Relaxed structures: ScTiInC

Shear strain was applied to ScTiInC between [0001] and [11-20]. The strain is the decrease of the right angle between them, in hundredths of a radian. Indices refer to the conventional cell of the ordered crystal (P-6m2). Only the atoms relaxed in the strained cells.

ScTiInC (P-6m2), relaxed in PBEsol (VASP):
{"group": "P-6m2", "cell": {"a": 3.194, "c": 14.63}, "sites": [["C", "2g", 0, 0, 0.2657], ["In", "1d", "1/3", "2/3", 0.5], ["In", "1e", "2/3", "1/3", 0], ["Sc", "2h", "1/3", "2/3", 0.1754], ["Ti", "2i", "2/3", "1/3", 0.3359]]}

ScTiInC (P-6m2), +1.8% shear strain between [0001] and [11-20], relaxed in PBEsol (VASP):
{"group": "C2", "cell": {"a": 3.194, "b": 5.532, "c": 14.631, "beta": 91.03}, "sites": [["C", "4c", 0.0047, 0.0001, 0.7342], ["In", "2a", 0, 0.6654, 0], ["In", "2b", 0, 0.3337, 0.5], ["Sc", "4c", 0.0101, 0.3335, 0.8245], ["Ti", "4c", 0.0002, 0.6668, 0.3359]]}

ScTiInC (P-6m2), +3.6% shear strain between [0001] and [11-20], relaxed in PBEsol (VASP):
{"group": "C2", "cell": {"a": 3.194, "b": 5.532, "c": 14.633, "beta": 92.06}, "sites": [["C", "4c", 0.0108, 0.0006, 0.7342], ["In", "2a", 0, 0.6612, 0], ["In", "2b", 0, 0.335, 0.5], ["Sc", "4c", 0.022, 0.3341, 0.8244], ["Ti", "4c", 0.0009, 0.6672, 0.664]]}

ScTiInC (P-6m2), +5.4% shear strain between [0001] and [11-20], relaxed in PBEsol (VASP):
{"group": "C2", "cell": {"a": 3.195, "b": 5.532, "c": 14.636, "beta": 93.09}, "sites": [["C", "4c", 0.0206, 0.0015, 0.7341], ["In", "2a", 0, 0.6539, 0], ["In", "2b", 0, 0.3366, 0.5], ["Sc", "4c", 0.0382, 0.3351, 0.8241], ["Ti", "4c", 0.0055, 0.6681, 0.6639]]}
